Relaxed structures: Tl2ReCl2Br4

Films of Tl2ReCl2Br4 with (001) faces were cut to different thicknesses. Each has the bulk's composition, and bare surfaces. Indices refer to the conventional cell of the ordered crystal (C2/m). The in-plane lattice was held at the bulk's, and all atoms relaxed.

Tl2ReCl2Br4 (C2/m), spin-polarized, not the ground state, relaxed in PBEsol:
{"group": "C2/m", "cell": {"a": 11.977, "b": 7.21, "c": 7.409, "beta": 127.37}, "sites": [["Br", "8j", 0.029, 0.2439, 0.7916], ["Cl", "4i", 0.2421, 0, 0.2891], ["Re", "2a", 0, 0, 0], ["Tl", "4i", 0.2487, 0, 0.7276]]}

Tl2ReCl2Br4 (C2/m), spin-polarized, not the ground state, relaxed in r2SCAN:
{"group": "C2/m", "cell": {"a": 12.283, "b": 7.343, "c": 7.487, "beta": 127.09}, "sites": [["Br", "8j", 0.0244, 0.242, 0.7872], ["Cl", "4i", 0.2381, 0, 0.2795], ["Re", "2a", 0, 0, 0], ["Tl", "4i", 0.2492, 0, 0.7293]]}

The (001) surface of Tl2ReCl2Br4 (C2/m), 5.9 Å film, spin-polarized, not the ground state, relaxed in HSE06:
9
Lattice="7.2962 -0.0509 0 -3.4612 6.4231 0 0 0 16.4026" pbc="T T F"
Br 3.205 0.339 6.728
Br 5.036 3.382 6.728
Cl 1.59 3.383 6.88
Tl 6.84 0.223 7.208
Re 3.259 2.379 8.201
Tl -0.323 4.534 9.194
Cl 4.927 1.375 9.523
Br 1.482 1.376 9.674
Br 3.313 4.418 9.674

The (001) surface of Tl2ReCl2Br4 (C2/m), 5.9 Å film, spin-polarized, not the ground state, relaxed in PBEsol:
9
Lattice="6.9894 0.0011 0 -3.2716 6.1764 0 0 0 16.4026" pbc="T T F"
Br 3.088 0.297 6.735
Br 4.901 3.31 6.735
Cl 1.494 3.308 6.868
Tl 6.559 0.26 7.214
Re 3.138 2.319 8.201
Tl -0.283 4.378 9.188
Cl 4.782 1.329 9.534
Br 1.375 1.328 9.668
Br 3.188 4.341 9.668

The (001) surface of Tl2ReCl2Br4 (C2/m), 5.9 Å film, spin-polarized, not the ground state, relaxed in r2SCAN:
9
Lattice="7.156 -0.0226 0 -3.3705 6.3126 0 0 0 16.4026" pbc="T T F"
Br 3.149 0.314 6.72
Br 4.982 3.36 6.72
Cl 1.535 3.36 6.874
Tl 6.712 0.244 7.187
Re 3.205 2.355 8.201
Tl -0.302 4.466 9.216
Cl 4.876 1.35 9.529
Br 1.428 1.35 9.682
Br 3.261 4.396 9.682

The (001) surface of Tl2ReCl2Br4 (C2/m), 11.8 Å film, spin-polarized, not the ground state, relaxed in HSE06:
18
Lattice="7.2962 -0.0509 0 -3.4612 6.4231 0 0 0 22.29" pbc="T T F"
Br 3.169 0.35 6.618
Br 5.009 3.408 6.618
Cl 1.557 3.403 6.822
Tl 6.834 0.227 7.079
Re 3.253 2.383 8.078
Tl -0.37 4.562 9.308
Cl 4.942 1.366 9.375
Br 1.506 1.37 9.597
Br 3.33 4.4 9.597
Br -0.849 2.787 12.693
Br 0.975 5.818 12.693
Cl -2.462 5.821 12.915
Tl 2.85 2.625 12.982
Re -0.772 4.805 14.212
Tl 6.404 0.486 15.211
Cl 0.923 3.785 15.468
Br 2.773 0.414 15.672
Br 4.767 3.729 15.672

The (001) surface of Tl2ReCl2Br4 (C2/m), 11.8 Å film, spin-polarized, not the ground state, relaxed in PBEsol:
18
Lattice="6.9894 0.0011 0 -3.2716 6.1764 0 0 0 22.29" pbc="T T F"
Cl 1.622 3.231 6.578
Br 3.186 0.209 6.931
Br 5.025 3.265 6.931
Tl 6.515 0.286 7.027
Re 3.061 2.365 8.168
Br 1.127 1.494 9.518
Br 2.925 4.482 9.518
Tl -0.527 4.524 9.727
Cl 4.512 1.492 9.799
Cl -2.087 5.463 12.491
Tl 2.952 2.431 12.563
Br -0.5 2.473 12.772
Br 1.298 5.461 12.772
Re -0.635 4.59 14.122
Tl 6.171 0.493 15.263
Br 2.512 0.57 15.359
Br 4.39 3.691 15.359
Cl 0.804 3.724 15.712

The (001) surface of Tl2ReCl2Br4 (C2/m), 11.8 Å film, spin-polarized, not the ground state, relaxed in r2SCAN:
18
Lattice="7.156 -0.0226 0 -3.3705 6.3126 0 0 0 22.29" pbc="T T F"
Br 3.121 0.32 6.68
Br 4.964 3.383 6.68
Cl 1.507 3.377 6.892
Tl 6.71 0.246 7.127
Re 3.208 2.354 8.143
Cl 4.898 1.336 9.448
Tl -0.329 4.482 9.432
Br 1.463 1.339 9.679
Br 3.288 4.37 9.679
Br -0.828 2.718 12.611
Br 0.997 5.749 12.611
Cl -2.438 5.752 12.842
Tl 2.788 2.606 12.858
Re -0.748 4.734 14.147
Tl 6.277 0.507 15.163
Cl 0.953 3.711 15.398
Br 2.71 0.455 15.61
Br 4.652 3.683 15.61

The (001) surface of Tl2ReCl2Br4 (C2/m), 17.7 Å film, spin-polarized, not the ground state, relaxed in HSE06:
27
Lattice="7.2962 -0.0509 0 -3.4612 6.4231 0 0 0 28.1773" pbc="T T F"
Br 2.988 0.457 6.641
Cl 1.374 3.513 6.598
Br 4.83 3.518 6.641
Tl 6.448 0.46 6.979
Re 2.965 2.556 8.003
Br 1.123 1.604 9.45
Br 2.943 4.629 9.45
Tl -0.687 4.753 9.438
Cl 4.559 1.597 9.477
Cl -2.175 5.649 12.399
Tl 2.94 2.571 12.539
Br -0.606 2.631 12.841
Br 1.226 5.675 12.841
Re -0.779 4.809 14.089
Br 2.51 0.563 15.336
Br 4.513 3.891 15.336
Tl 6.261 0.572 15.638
Cl 0.618 3.968 15.778
Cl 4.642 1.547 18.7
Br 0.781 1.59 18.728
Tl -0.87 4.864 18.739
Br 2.796 4.937 18.728
Re 6.236 0.587 20.174
Tl 2.753 2.683 21.198
Br -1.084 2.737 21.536
Br 0.909 6.049 21.536
Cl -2.931 6.104 21.579

The (001) surface of Tl2ReCl2Br4 (C2/m), 17.7 Å film, spin-polarized, not the ground state, relaxed in PBEsol:
27
Lattice="6.9894 0.0011 0 -3.2716 6.1764 0 0 0 28.1773" pbc="T T F"
Cl 1.723 3.17 6.52
Br 3.278 0.154 6.957
Tl 6.611 0.229 6.966
Br 5.116 3.208 6.957
Re 3.121 2.329 8.16
Br 1.152 1.479 9.476
Br 2.95 4.466 9.476
Cl 4.531 1.481 9.84
Tl -0.469 4.49 9.767
Cl -2.082 5.46 12.387
Tl 2.927 2.446 12.494
Br -0.519 2.467 12.861
Br 1.295 5.481 12.861
Re -0.713 4.636 14.089
Br 2.365 0.629 15.316
Br 4.269 3.793 15.316
Tl 5.909 0.651 15.684
Cl 0.656 3.813 15.791
Cl 4.305 1.617 18.337
Tl -0.956 4.783 18.41
Br 0.694 1.617 18.701
Br 2.614 4.807 18.701
Re 5.714 0.769 20.017
Br -1.432 2.942 21.22
Tl 2.224 2.869 21.211
Br 0.448 6.065 21.22
Cl -3.149 6.102 21.657

The (001) surface of Tl2ReCl2Br4 (C2/m), 17.7 Å film, spin-polarized, not the ground state, relaxed in r2SCAN:
27
Lattice="7.156 -0.0226 0 -3.3705 6.3126 0 0 0 28.1773" pbc="T T F"
Br 2.952 0.416 6.7
Cl 1.334 3.481 6.708
Br 4.8 3.487 6.7
Tl 6.416 0.423 7.052
Re 2.953 2.507 8.077
Cl 4.564 1.537 9.538
Tl -0.611 4.652 9.547
Br 1.128 1.542 9.55
Br 2.951 4.572 9.55
Cl -2.176 5.594 12.433
Tl 2.93 2.521 12.532
Br -0.595 2.565 12.807
Br 1.241 5.615 12.807
Re -0.745 4.733 14.089
Br 2.474 0.588 15.37
Br 4.424 3.828 15.37
Tl 6.106 0.609 15.645
Cl 0.685 3.872 15.744
Br 0.752 1.611 18.627
Cl 4.472 1.593 18.639
Tl -0.88 4.813 18.63
Br 2.714 4.871 18.627
Re 6.083 0.623 20.1
Tl 2.62 2.707 21.125
Br -1.072 2.737 21.477
Cl -2.825 5.984 21.469
Br 0.865 5.955 21.477
